Nb6MgPd3 (Amm2)

Nb6MgPd3 was derived from Nb3Ag2 (I4/mmm) by replacing 75% of the Ag by Hg in an ordered pattern, then replacing Hg by Pd, then replacing Ag by Mg.

How was it computed?
Structure relaxed by r2SCAN in a DFT program. Relaxed separately: the hybrid HSE06 and PBEsol.

Computing times, on virtual CPUs of a shared AMD EPYC server
Method | k-points | One run
r2SCAN | 6×6×6 | 1.8 min on 1 CPU
PBEsol | 6×6×6 | 69 s on 1 CPU
r2SCAN+SOC | 6×6×6 | 2.6 min on 2 CPUs
HSE06 | 6×6×6 | 1.7 min on 8 CPUs
One run is the wall time to compute the 10-atom cell from scratch, at fixed geometry with those k-points, plus any analysis of its bands, orbitals and charges, which differs between methods.

HSE06 tends to make a metal's bands too wide and its moments too large, so a GGA is often nearer to measurement. The density of states is a broadened average over interpolated bands, and can be 20% or more from the value at the Fermi level itself.

What does the calculation predict?
Property | Method and value
Formation energy (eV/atom) | r2SCAN gives −0.208, HSE06 gives −0.273, PBEsol gives −0.201
Volume per atom (Å³) | r2SCAN gives 17.09, HSE06 gives 16.97, PBEsol gives 16.68
Bulk modulus (GPa) | r2SCAN gives 162, PBEsol gives 170
Density of states at E_F (states/eV per atom) | r2SCAN gives 0.73, HSE06 gives 0.55, PBEsol gives 0.79
Shear modulus (GPa) | r2SCAN gives 54, PBEsol gives 57

It has no band gap in r2SCAN, and the states at the Fermi level are mainly Nb d. It has none in HSE06 either.

What is known of its stability?
At 0 K, PBEsol finds no imaginary vibration at the zone centre.

Where are the atoms?
data_Nb6MgPd3
_symmetry_space_group_name_H-M 'Amm2'
_symmetry_Int_Tables_number 38
_cell_length_a 4.676
_cell_length_b 4.679
_cell_length_c 15.624
_cell_angle_alpha 90
_cell_angle_beta 90
_cell_angle_gamma 90
loop_
_atom_site_label
_atom_site_fract_x
_atom_site_fract_y
_atom_site_fract_z
Nb1 0 0 0.9978
Nb2 0.5 0 0.5025
Nb3 0 0 0.5992
Nb4 0.5 0 0.0987
Nb5 0.5 0 0.9018
Nb6 0 0 0.3926
Pd1 0 0 0.7988
Pd2 0.5 0 0.3012
Mg1 0.5 0 0.7124
Pd3 0 0 0.1949